Na2Mg2SiSe (Pmm2)

Na2Mg2SiSe was derived from K2Zn2CTe (Pmm2; itself made from KZnAs by substitution) by replacing K by Na, then replacing Zn by Mg, then replacing Te by Se, then replacing C by Si.

Method
The geometry is from PBEsol (VASP, 520 eV cutoff) under symmetry constraints. Values from the machine-learned potential SevenNet-l3i5 follow a separate relaxation.

Computing times, on virtual CPUs of a shared server
Method | k-points | One run
PBEsol (VASP) | 10×8×6 | 2.7 min on 1 CPU
SevenNet-l3i5 | n/a | under 1 s on 1 CPU
One run is the wall time to compute the 6-atom cell from scratch, at fixed geometry with those k-points, plus any analysis of its bands, orbitals and charges, which differs between methods.

A machine-learned potential finds that this structure, once disturbed, distorts and gains at least 121 meV per atom. The density of states is a broadened average over interpolated bands, and can be 20% or more from the value at the Fermi level itself.

Structure
data_Na2Mg2SiSe
_symmetry_space_group_name_H-M 'Pmm2'
_symmetry_Int_Tables_number 25
_cell_length_a 4.509
_cell_length_b 4.682
_cell_length_c 7.596
_cell_angle_alpha 90
_cell_angle_beta 90
_cell_angle_gamma 90
loop_
_atom_site_label
_atom_site_fract_x
_atom_site_fract_y
_atom_site_fract_z
Si1 0.5 0.5 0.3225
Na1 0.5 0 0.0589
Na2 0 0 0.4669
Mg1 0 0.5 0.1691
Mg2 0.5 0.5 0.6557
Se1 0 0.5 0.8269

Stability
At 0 K, SevenNet-l3i5 finds it unstable, with imaginary vibration at the zone centre (down to 46i cm⁻¹).

Properties
Formation energy (eV/atom): PBEsol gives −0.291, SevenNet-l3i5 gives −0.320
Volume per atom (Å³): PBEsol gives 26.73, SevenNet-l3i5 gives 27.05
Density of states at E_F (states/eV per atom): PBEsol gives 0.23

It has no band gap in PBEsol.